Relaxed structures: In2Si2O7

In In2Si2O7, one O atom in 28 (site 3 of 3) was replaced by H, S or As. All runs used one cell of 44 atoms, in which the atoms and the lattice relaxed.

In2Si2O7 (C2/m), relaxed in HISS:
{"group": "C2/m", "cell": {"a": 6.597, "b": 8.587, "c": 4.695, "beta": 102.96}, "sites": [["In", "4g", 0, 0.3083, 0], ["O", "2c", 0, 0, 0.5], ["O", "4i", 0.11, 0.5, 0.2835], ["O", "8j", 0.2337, 0.1554, 0.2169], ["Si", "4i", 0.2202, 0, 0.4092]]}

H substituting for O (site 3 of 3) in In2Si2O7 (C2/m), 1 in 28, relaxed in r2SCAN:
44
Lattice="-4.4141 4.3231 4.5859 -4.4386 -4.3279 4.5675 4.6113 0.0321 9.1846" pbc="T T T"
O -0.511 0.007 2.276
Si -2.074 -0.024 2.726
O -2.391 1.327 3.594
O -2.298 -1.362 3.653
O 0.4 -1.358 5.566
O 0.283 1.34 5.576
O -3.056 2.97 5.579
H -3.07 -3.144 5.74
O -4.015 0.047 5.884
O 2.795 0.026 5.882
Si 0.002 -0.027 6.436
Si -3.353 4.257 6.522
O -1.582 -0.146 6.735
Si -3.111 -0.035 7.224
Si 3.528 0.077 7.329
O -5.949 0.018 7.877
O 0.736 -0.005 7.882
O -3.464 -1.368 8.112
O -3.309 1.316 8.131
In -5.251 1.684 9.014
In -5.49 -1.662 9.138
In -2.124 -2.642 9.181
In 1.22 -1.637 9.187
In 1.217 1.675 9.196
In -2.026 2.68 9.19
O -0.797 -1.312 10.169
O -0.736 1.368 10.187
O -5.077 0.069 10.431
O 1.697 -0.006 10.518
Si -1.1 0.027 11.053
O -2.68 0.074 11.389
Si -4.233 0.045 11.84
O -6.994 -0.017 12.488
O -0.31 0.045 12.469
O -1.357 -2.906 12.702
O -4.527 -1.323 12.688
O -4.541 1.367 12.75
O -1.161 3.04 12.779
In 0.176 1.701 13.745
In 0.072 -1.635 13.771
O -1.994 -1.269 14.796
O -1.853 1.401 14.781
Si -2.21 0.08 15.676
O -3.74 0.196 16.19

H substituting for O (site 3 of 3) in In2Si2O7 (C2/m), 1 in 28, relaxed in PBEsol:
44
Lattice="-4.4095 4.3262 4.6119 -4.4545 -4.3493 4.5907 4.585 0.046 9.2028" pbc="T T T"
O -0.558 -0.368 2.525
Si -2.156 -0.103 2.804
O -2.372 1.295 3.638
O -2.505 -1.451 3.73
O 0.417 -1.335 5.564
O 0.297 1.386 5.588
O -3.063 2.991 5.58
H -3.508 -3.158 5.802
O -4.017 0.019 5.897
O 2.769 0.071 5.894
Si 0.024 0.005 6.442
Si -3.455 4.197 6.603
O -1.567 -0.133 6.747
Si -3.101 -0.026 7.248
Si 3.534 0.071 7.336
O -5.923 0.018 7.907
O 0.768 0.035 7.897
O -3.468 -1.358 8.14
O -3.298 1.353 8.129
In -5.239 1.724 9.017
In -2.132 -2.62 9.202
In -5.506 -1.648 9.19
In 1.206 -1.623 9.199
In 1.229 1.698 9.217
In -2.014 2.721 9.206
O -0.8 -1.298 10.2
O -0.725 1.405 10.207
O 1.707 0.003 10.544
O -5.134 0.112 10.463
Si -1.117 0.058 11.066
O -2.705 0.109 11.395
Si -4.263 0.076 11.868
O -6.981 0.015 12.506
O -0.319 0.065 12.492
O -4.528 -1.303 12.731
O -1.289 -2.93 12.794
O -4.559 1.403 12.79
O -1.185 3.033 12.806
In 0.036 -1.594 13.8
In 0.154 1.717 13.788
O -1.939 -1.303 14.843
O -1.87 1.401 14.818
Si -2.201 0.066 15.712
O -3.745 0.104 16.206

S substituting for O (site 3 of 3) in In2Si2O7 (C2/m), 1 in 28, relaxed in r2SCAN:
44
Lattice="-4.4093 4.3594 4.5961 -4.3951 -4.4001 4.6479 4.5523 -0.0624 9.2421" pbc="T T T"
O -0.551 -0.405 2.385
Si -2.113 -0.078 2.713
O -2.513 -1.406 3.558
O -2.296 1.307 3.563
O 0.274 -1.395 5.641
O 0.301 1.299 5.583
O -3.003 2.883 5.613
O -3.998 0.046 5.936
O 2.738 -0.043 5.94
S -3.035 -2.796 5.95
Si -0.038 -0.032 6.487
Si -3.399 4.065 6.645
O -1.6 0.045 6.88
Si -3.148 0.003 7.333
Si 3.523 -0.021 7.361
O -5.886 -0.051 7.895
O 0.751 -0.071 7.916
O -2.565 4.186 8.018
O -3.444 1.37 8.2
O -3.387 -1.266 8.361
In -5.4 1.652 9.126
In -5.405 -1.717 9.225
In 1.209 -1.728 9.229
In 1.191 1.611 9.206
In -2.115 -2.773 9.251
In -2.106 2.612 9.32
O -0.784 1.275 10.215
O -0.793 -1.412 10.26
O 1.698 -0.043 10.505
O -5.013 -0.087 10.55
Si -1.116 -0.053 11.103
O -2.657 -0.019 11.556
Si -4.224 -0.085 11.968
O -0.285 0.011 12.502
O -1.259 -3.063 12.833
O -1.161 2.987 12.848
O -4.494 -1.43 12.862
O -4.545 1.265 12.858
In 0.013 -1.651 13.765
In 0.144 1.615 13.845
O -1.938 -1.378 14.822
O -1.882 1.292 14.836
Si -2.18 -0.046 15.74
O -3.714 -0.002 16.238

As substituting for O (site 3 of 3) in In2Si2O7 (C2/m), 1 in 28, spin-polarized, relaxed in r2SCAN:
44
Lattice="-4.4231 4.3508 4.5662 -4.4182 -4.4425 4.6573 4.6007 -0.0993 9.2491" pbc="T T T"
O -0.554 -0.616 2.484
Si -2.118 -0.145 2.708
O -2.618 -1.455 3.511
O -2.247 1.261 3.534
O 0.33 -1.399 5.646
O 0.36 1.301 5.561
O -2.996 2.831 5.595
O 2.811 -0.072 5.946
O -4.021 0.095 5.926
As -3.078 -2.799 5.977
Si -0.003 -0.031 6.471
Si -3.428 3.957 6.682
O -1.582 0.066 6.809
Si -3.126 -0.007 7.281
Si 3.552 -0.02 7.387
O -5.904 -0.075 7.879
O 0.747 -0.094 7.919
O -2.551 4.111 8.024
O -3.363 -1.384 8.199
O -3.41 1.283 8.249
In -5.383 1.648 9.106
In -5.42 -1.777 9.185
In 1.226 -1.763 9.221
In 1.212 1.578 9.222
In -2.082 -2.855 9.273
In -2.07 2.565 9.328
O -0.753 1.232 10.22
O -0.777 -1.453 10.251
O -4.977 -0.192 10.518
O 1.783 -0.09 10.489
Si -1.105 -0.096 11.101
O -2.646 -0.071 11.55
Si -4.217 -0.172 11.95
O -0.279 -0.012 12.5
O -1.317 -3.094 12.808
O -4.548 1.193 12.827
O -1.142 2.968 12.832
O -4.486 -1.507 12.859
In -0.04 -1.678 13.765
In 0.148 1.587 13.839
O -1.992 -1.401 14.825
O -1.889 1.245 14.816
Si -2.192 -0.073 15.754
O -3.711 -0.008 16.304

As substituting for O (site 3 of 3) in In2Si2O7 (C2/m), 1 in 28, spin-polarized, relaxed in PBEsol:
44
Lattice="-4.4108 4.3529 4.5827 -4.4118 -4.4427 4.6667 4.5978 -0.0886 9.2817" pbc="T T T"
O -0.552 -0.539 2.495
Si -2.135 -0.136 2.721
O -2.595 -1.479 3.515
O -2.294 1.275 3.559
O 0.363 1.316 5.569
O -3.006 2.863 5.598
O 0.343 -1.404 5.665
O -4.03 0.108 5.938
O 2.795 -0.065 5.967
As -3.012 -2.718 6.063
Si 0.013 -0.025 6.487
Si -3.407 4.003 6.695
O -1.574 0.083 6.825
Si -3.127 0.004 7.293
Si 3.544 -0.02 7.413
O -5.876 -0.078 7.905
O 0.762 -0.085 7.945
O -2.519 4.115 8.049
O -3.368 -1.39 8.211
O -3.403 1.296 8.273
In -5.365 1.651 9.13
In -5.429 -1.777 9.216
In 1.227 -1.761 9.248
In -2.073 -2.855 9.296
In 1.216 1.585 9.256
In -2.059 2.567 9.361
O -0.768 -1.462 10.274
O -0.743 1.242 10.265
O -4.984 -0.191 10.548
O 1.761 -0.084 10.524
Si -1.09 -0.103 11.139
O -2.638 -0.08 11.586
Si -4.216 -0.174 11.988
O -0.255 -0.034 12.543
O -1.308 -3.085 12.852
O -4.482 -1.516 12.902
O -4.535 1.204 12.863
O -1.144 2.96 12.872
In -0.017 -1.698 13.824
In 0.161 1.594 13.866
O -1.968 -1.41 14.878
O -1.874 1.257 14.858
Si -2.169 -0.069 15.801
O -3.694 -0.013 16.357

As substituting for O (site 3 of 3) in In2Si2O7 (C2/m), 1 in 28, spin-polarized, relaxed in HISS:
44
Lattice="-4.4002 4.3242 4.5577 -4.3953 -4.4201 4.6532 4.5478 -0.104 9.2086" pbc="T T T"
O -0.554 -0.592 2.455
Si -2.107 -0.136 2.704
O -2.588 -1.431 3.517
O -2.222 1.26 3.523
O 0.337 1.285 5.54
O 0.318 -1.389 5.613
O -2.993 2.804 5.58
As -3.064 -2.814 5.911
O 2.772 -0.072 5.927
O -4.007 0.089 5.92
Si -0.016 -0.037 6.447
Si -3.41 3.927 6.659
O -1.586 0.036 6.795
Si -3.122 -0.026 7.271
Si 3.509 -0.028 7.36
O -5.872 -0.075 7.863
O 0.728 -0.099 7.888
O -2.549 4.09 7.998
O -3.356 -1.393 8.179
O -3.394 1.263 8.233
In -5.35 1.631 9.084
In -5.395 -1.768 9.165
In 1.191 -1.752 9.191
In 1.186 1.56 9.188
In -2.093 -2.843 9.253
In -2.072 2.556 9.296
O -0.804 -1.443 10.217
O -0.777 1.221 10.18
O -4.961 -0.209 10.502
O 1.732 -0.094 10.456
Si -1.12 -0.094 11.064
O -2.649 -0.069 11.525
Si -4.211 -0.175 11.928
O -0.301 -0.011 12.459
O -1.326 -3.089 12.782
O -4.469 -1.499 12.839
O -4.542 1.179 12.803
O -1.159 2.947 12.802
In -0.073 -1.661 13.716
In 0.106 1.568 13.805
O -2.005 -1.396 14.772
O -1.919 1.229 14.767
Si -2.206 -0.082 15.704
O -3.718 -0.033 16.252
